Relaxed structures: InP

In InP, one In atom in 16 was replaced by Be, Er or Lu. All runs used one cell of 32 atoms, in which the atoms and the lattice relaxed.

InP (F-43m), relaxed in vdW-DF3-opt1 (Quantum ESPRESSO):
{"group": "F-43m", "cell": {"a": 5.896}, "sites": [["In", "4a", 0, 0, 0], ["P", "4c", 0.25, 0.25, 0.25]]}

InP (F-43m), relaxed in HISS (our DFT code):
{"group": "F-43m", "cell": {"a": 5.864}, "sites": [["In", "4a", 0, 0, 0], ["P", "4c", 0.25, 0.25, 0.25]]}

Be substituting for In in InP (F-43m), 1 in 16, relaxed in PBEsol (our DFT code):
{"group": "I-43m", "cell": {"a": 11.625}, "sites": [["Be", "2a", 0, 0, 0], ["In", "6b", 0, 0, 0.5], ["In", "24g", 0.0021, 0.2444, 0.2444], ["P", "8c", 0.11, 0.11, 0.11], ["P", "24g", 0.1246, 0.3729, 0.3729]]}

Be substituting for In in InP (F-43m), 1 in 16, relaxed in vdW-DF3-opt1 (Quantum ESPRESSO):
{"group": "I-43m", "cell": {"a": 11.659}, "sites": [["Be", "2a", 0, 0, 0], ["In", "6b", 0, 0, 0.5], ["In", "24g", 0.0022, 0.2443, 0.2443], ["P", "8c", 0.1098, 0.1098, 0.1098], ["P", "24g", 0.1246, 0.3729, 0.3729]]}

Be substituting for In in InP (F-43m), 1 in 16, relaxed in r2SCAN (our DFT code):
{"group": "I-43m", "cell": {"a": 11.687}, "sites": [["Be", "2a", 0, 0, 0], ["In", "6b", 0, 0, 0.5], ["In", "24g", 0.002, 0.2446, 0.2446], ["P", "8c", 0.1107, 0.1107, 0.1107], ["P", "24g", 0.1246, 0.373, 0.373]]}

Be substituting for In in InP (F-43m), 1 in 16, relaxed in HSE06 (our DFT code):
{"group": "I-43m", "cell": {"a": 11.678}, "sites": [["Be", "2a", 0, 0, 0], ["In", "6b", 0, 0, 0.5], ["In", "24g", 0.0019, 0.2445, 0.2445], ["P", "8c", 0.1107, 0.1107, 0.1107], ["P", "24g", 0.1245, 0.373, 0.373]]}

Er substituting for In in InP (F-43m), 1 in 16, spin-polarized, relaxed in PBEsol (our DFT code):
{"group": "I-43m", "cell": {"a": 11.804}, "sites": [["Er", "2a", 0, 0, 0], ["In", "6b", 0, 0, 0.5], ["In", "24g", 0.0012, 0.2519, 0.2519], ["P", "8c", 0.1308, 0.1308, 0.1308], ["P", "24g", 0.1238, 0.1238, 0.6258]]}

Er substituting for In in InP (F-43m), 1 in 16, spin-polarized, relaxed in r2SCAN (our DFT code):
{"group": "I-43m", "cell": {"a": 11.861}, "sites": [["Er", "2a", 0, 0, 0], ["In", "6b", 0, 0, 0.5], ["In", "24g", 0.001, 0.2519, 0.2519], ["P", "8c", 0.1303, 0.1303, 0.1303], ["P", "24g", 0.1239, 0.1239, 0.6257]]}

Er substituting for In in InP (F-43m), 1 in 16, spin-polarized, relaxed in HSE06 (our DFT code):
{"group": "I-43m", "cell": {"a": 11.852}, "sites": [["Er", "2a", 0, 0, 0], ["In", "6b", 0, 0, 0.5], ["In", "24g", 0.0008, 0.2519, 0.2519], ["P", "8c", 0.1301, 0.1301, 0.1301], ["P", "24g", 0.1239, 0.1239, 0.6255]]}

Er substituting for In in InP (F-43m), 1 in 16, spin-polarized, relaxed in HISS (our DFT code):
{"group": "I-43m", "cell": {"a": 11.779}, "sites": [["Er", "2a", 0, 0, 0], ["In", "6b", 0, 0, 0.5], ["In", "24g", 0.0007, 0.252, 0.252], ["P", "8c", 0.1307, 0.1307, 0.1307], ["P", "24g", 0.1239, 0.1239, 0.6254]]}

Lu substituting for In in InP (F-43m), 1 in 16, relaxed in PBEsol (our DFT code):
{"group": "I-43m", "cell": {"a": 11.788}, "sites": [["In", "6b", 0, 0, 0.5], ["In", "24g", 0.0007, 0.2514, 0.2514], ["Lu", "2a", 0, 0, 0], ["P", "8c", 0.1283, 0.1283, 0.1283], ["P", "24g", 0.1242, 0.1242, 0.6255]]}

Lu substituting for In in InP (F-43m), 1 in 16, relaxed in r2SCAN (our DFT code):
{"group": "I-43m", "cell": {"a": 11.848}, "sites": [["In", "6b", 0, 0, 0.5], ["In", "24g", 0.0007, 0.2515, 0.2515], ["Lu", "2a", 0, 0, 0], ["P", "8c", 0.1284, 0.1284, 0.1284], ["P", "24g", 0.1242, 0.1242, 0.6255]]}

Lu substituting for In in InP (F-43m), 1 in 16, relaxed in HSE06 (our DFT code):
{"group": "I-43m", "cell": {"a": 11.843}, "sites": [["In", "6b", 0, 0, 0.5], ["In", "24g", 0.0007, 0.2516, 0.2516], ["Lu", "2a", 0, 0, 0], ["P", "8c", 0.1292, 0.1292, 0.1292], ["P", "24g", 0.1241, 0.1241, 0.6255]]}

Lu substituting for In in InP (F-43m), 1 in 16, relaxed in HISS (our DFT code):
{"group": "I-43m", "cell": {"a": 11.77}, "sites": [["In", "6b", 0, 0, 0.5], ["In", "24g", 0.0006, 0.2517, 0.2517], ["Lu", "2a", 0, 0, 0], ["P", "8c", 0.1297, 0.1297, 0.1297], ["P", "24g", 0.1241, 0.1241, 0.6254]]}
